Crystal record: BaPdCuAl (R3m)

BaPdCuAl was modelled from BaPdZnAl (R3m) by replacing Zn by Cu.

Our DFT code relaxed the cell in PBEsol, with our DFT code's soft PAW datasets, plane waves to 420 eV, Gaussian smearing of 0.1 eV. A copy was also relaxed with the hybrid HSE06 (our DFT code).

Computing times, on virtual CPUs of a shared AMD EPYC server
Method | k-points | One run
PBEsol (our DFT code) | 11×11×11 | 63 s on 1 CPU
r2SCAN (our DFT code) | 11×11×11 | 1.7 min on 1 CPU
rMS-RPBEl (VASP) | 11×11×11 | not given
HSE06 (our DFT code) | 9×9×9 | 58 s on 6 CPUs
One run is the wall time to compute the 4-atom cell from scratch, at fixed geometry with those k-points, plus any analysis of its bands, orbitals and charges, which differs between methods.

The plasma energy is the unscreened one, from the bands' slopes on the Fermi surface, which was sampled on a fine grid of its own, and not on the k-mesh. It is not the plasmon's energy, which is shifted by transitions between bands. Among metals that have been measured, Drude fits to optical data mostly come within 10% of such values for simple and noble metals. They are up to about 40% lower for transition metals and their compounds, and lower still for strongly correlated ones. The mean over directions is a root mean square, and can be far from the value in any one direction: here the values in the basal plane and along c differ by a factor of up to 2.4. The product ρλ of resistivity and mean free path follows from the Fermi surface alone, which was sampled on a fine grid of its own, and not on the k-mesh. It assumes one mean free path λ for all electrons, and gives neither ρ nor λ by itself. The smaller it is, the less resistivity a thin film's or wire's surfaces add. As a guide to real films it is rough: among metals that have been measured, fits to resistivity against thickness match it for some, and are larger for most, at times tenfold. The mean over directions is a harmonic one, and can be far from the value in any one direction: here the values in the basal plane and along c differ by a factor of up to 3.5. HSE06 tends to make a metal's bands too wide and its moments too large, so a GGA is often nearer to measurement.

Formation energy (eV/atom): PBEsol gives −0.383, HSE06 gives −0.483
Volume per atom (Å³): PBEsol gives 23.18, HSE06 gives 24.31
Drude plasma energy (mean over directions), in eV: PBEsol gives 4.62
Resistivity times mean free path, ρλ (mean over directions), in 10⁻¹⁶ Ω m²: PBEsol gives 15.6

It has no band gap in PBEsol. It has none in HSE06 either.

At 0 K, PBEsol finds an imaginary vibration in a supercell of 256 atoms, which may only come from too few k-points.

The crystal is trigonal (R3m). Its primitive cell in extended XYZ format, in Å:
4
Lattice="4.3312 0 0 -2.1656 -3.751 0 0 2.5006 -5.7063" pbc="T T T"
Al 2.166 -1.25 -2.48
Cu 0 0 -3.251
Pd 0 -2.501 -2.634
Ba 0 0 -0.037